Sr4Cu3Pd (Pm)

Sr4Cu3Pd was derived from SrCu (R-3m) by replacing 25% of the Cu by Pd in an ordered pattern.

How was it computed?
PBEsol: plane-wave DFT (Quantum ESPRESSO), gave the structure
PET-MAD-S 1.6: machine-learned potential, relaxed for itself

Computing times, on virtual CPUs of a shared Intel Xeon server
Method | k-points | One run
PBEsol (Quantum ESPRESSO) | 10×6×5 | 5.7 min on 16 CPUs
r2SCAN (VASP) | 10×6×5 | not given
PET-MAD-S 1.6 | n/a | under 1 s on 1 CPU
One run is the wall time to compute the 8-atom cell from scratch, at fixed geometry with those k-points, plus any analysis of its bands, orbitals and charges, which differs between methods.

The density of states is a broadened average over interpolated bands, and can be 20% or more from the value at the Fermi level itself.

Where are the atoms?
The crystal is monoclinic (Pm). Its primitive cell in fractional coordinates:
a, b, c = 4.293, 7.45, 7.964 Å; α, β, γ = 108.12°, 90°, 90°
Pd 0 0.3355 0.9988
Cu 0.5 0.8313 0.999
Cu 0 0.6766 0.0008
Cu 0.5 0.1572 0.0012
Sr 0 0.0873 0.2564
Sr 0.5 0.5819 0.2546
Sr 0 0.9172 0.7433
Sr 0.5 0.413 0.7459

What does the calculation predict?
Property | PBEsol | PET-MAD-S 1.6
Formation energy (eV/atom) | −0.194 | −0.232
Volume per atom (Å³) | 30.26 | 31.75
Bulk modulus (GPa) | n/a | 29
Density of states within 0.4 eV of E_F (states/eV per atom) | 0.58 | n/a

It has no band gap in PBEsol.

What is known of its stability?
At 0 K, PET-MAD-S 1.6 finds no imaginary vibration in a supercell of 16 atoms. Its PBEsol energy of mixing from SrCu and SrPd in the R-3m structure is −36 meV/atom.